Relaxed structures: AlGe2TaO6

Hydrostatic pressure was applied to AlGe2TaO6. The atoms and the lattice relaxed at each pressure.

AlGe2TaO6 (Fm-3m), at 2 GPa, relaxed in LDA (GPAW):
{"group": "Fm-3m", "cell": {"a": 7.562}, "sites": [["Al", "4a", 0, 0, 0], ["Ge", "8c", 0.25, 0.25, 0.25], ["O", "24e", 0, 0, 0.2437], ["Ta", "4b", 0, 0, 0.5]]}

AlGe2TaO6 (Fm-3m), at 4 GPa, relaxed in LDA (GPAW):
{"group": "Fm-3m", "cell": {"a": 7.539}, "sites": [["Al", "4a", 0, 0, 0], ["Ge", "8c", 0.25, 0.25, 0.25], ["O", "24e", 0, 0, 0.2435], ["Ta", "4b", 0, 0, 0.5]]}

AlGe2TaO6 (Fm-3m), at 6 GPa, relaxed in LDA (GPAW):
{"group": "Fm-3m", "cell": {"a": 7.518}, "sites": [["Al", "4a", 0, 0, 0], ["Ge", "8c", 0.25, 0.25, 0.25], ["O", "24e", 0, 0, 0.2434], ["Ta", "4b", 0, 0, 0.5]]}

AlGe2TaO6 (Fm-3m), at 8 GPa, relaxed in LDA (GPAW):
{"group": "Fm-3m", "cell": {"a": 7.497}, "sites": [["Al", "4a", 0, 0, 0], ["Ge", "8c", 0.25, 0.25, 0.25], ["O", "24e", 0, 0, 0.2432], ["Ta", "4b", 0, 0, 0.5]]}
